Crystal record: ZnNi4O7 (C2/c)

The starting structure is that of CdAl4O7 (C2/c), with Al replaced by Ni, and Cd replaced by Zn.

VASP relaxed the atoms and the lattice in PBE+U, with PBE PAW potentials (O, Ni_pv, Zn), a 520 eV cutoff, Gaussian smearing of 0.05 eV, U = 6.2 eV on Ni d and 3×3×5 k-points along the computed cell's own vectors. r2SCAN was run once at that geometry, with no U, from the same starting spins. The spins are collinear and spin–orbit coupling is left out, so no moment has an orbital part. An atom's moment is the part within a sphere round it, so the atoms' moments needn't add up to the cell's. In a test, such moments on V to Ni lay typically 0.2 to 0.4 μB from measured ordered moments. In a test, a search of spin orders like the one below ended with antiparallel spins for three in four known antiferromagnets, and with parallel ones for seven in eight ferromagnets.

Computing times, on virtual CPUs of a shared server
Method | k-points | Work | Runs | Total CPU time
PBE+U (VASP) | 3×3×5 | 1 cell of 24 atoms, relaxed | 22 | 22 h
r2SCAN (VASP) | 3×3×5 | 1 cell of 24 atoms, fixed geometry | 1 | 94 min
A total includes any relaxation, mostly from another method's geometry, and further runs for band edges, spin states, other properties or references, whose cells and meshes can differ.

A machine-learned potential finds that the relaxed structure, once disturbed, distorts and gains about 45 meV per atom or more. The PBE+U formation energy is against the pure elements, each relaxed by the same method but with no U on Ni. It includes the fitted corrections of Wang et al. (2021) that the Materials Project uses: −0.687 eV for each O and −2.541 eV for each Ni. In a test on known compounds, such values lay typically 0.05 eV per atom from measured enthalpies, and over 0.18 in one case of ten. It doesn't show whether the crystal is stable against other compounds.

Net spin moment of the 24-atom cell: PBE+U gives 0.00 μB, r2SCAN gives 0.00 μB
Formation energy: PBE+U gives −0.899 eV/atom
Volume: PBE+U gives 12.32 Å³ per atom

In PBE+U the state given has antiparallel spins that cancel, and a gap at the computed k-points. Its spins started with sizes of 1 μB on Ni. The crystal was first relaxed from a start with parallel spins, and two other patterns of signs were then tried at that geometry. The lower lay 16 meV per atom of Ni below the first state, so it was relaxed in its turn and is the one given. The first had parallel spins, with a net moment of 16.00 μB for this cell. An order that wasn't tried may lie lower. The relaxation kept the symmetry of the atoms and their starting spins. Any distortions of under 0.02 Å were then averaged out.

The crystal is monoclinic (C2/c). Its 24-atom cell in fractional coordinates:
a, b, c = 7.974, 7.974, 5.16 Å; α, β, γ = 105.59°, 105.59°, 73.06°
O 0.4452 0.5548 0.25
O 0.5548 0.4452 0.75
O 0.0466 0.1839 0.6581
O 0.8161 0.9534 0.8419
O 0.9534 0.8161 0.3419
O 0.1839 0.0466 0.1581
O 0.8634 0.3265 0.1146
O 0.6735 0.1366 0.3854
O 0.1366 0.6735 0.8854
O 0.3265 0.8634 0.6146
O 0.7682 0.6035 0.5192
O 0.3965 0.2318 0.9808
O 0.2318 0.3965 0.4808
O 0.6035 0.7682 0.0192
Ni 0.0664 0.2596 0.3652
Ni 0.7404 0.9336 0.1348
Ni 0.9336 0.7404 0.6348
Ni 0.2596 0.0664 0.8652
Ni 0.6756 0.533 0.1354
Ni 0.467 0.3244 0.3646
Ni 0.3244 0.467 0.8646
Ni 0.533 0.6756 0.6354
Zn 0.177 0.823 0.25
Zn 0.823 0.177 0.75

Spin moments in μB, in the same order of atoms:
PBE+U: −0.12 0.12 0.10 0.10 −0.10 −0.10 0.26 0.26 −0.26 −0.26 −0.07 −0.07 0.07 0.07 2.01 2.01 −2.01 −2.01 −1.48 −1.48 1.48 1.48 −0.09 0.09
r2SCAN: −0.21 0.21 0.07 0.07 −0.07 −0.07 0.23 0.23 −0.23 −0.23 −0.12 −0.12 0.12 0.12 1.78 1.78 −1.78 −1.78 −1.08 −1.08 1.08 1.08 −0.06 0.06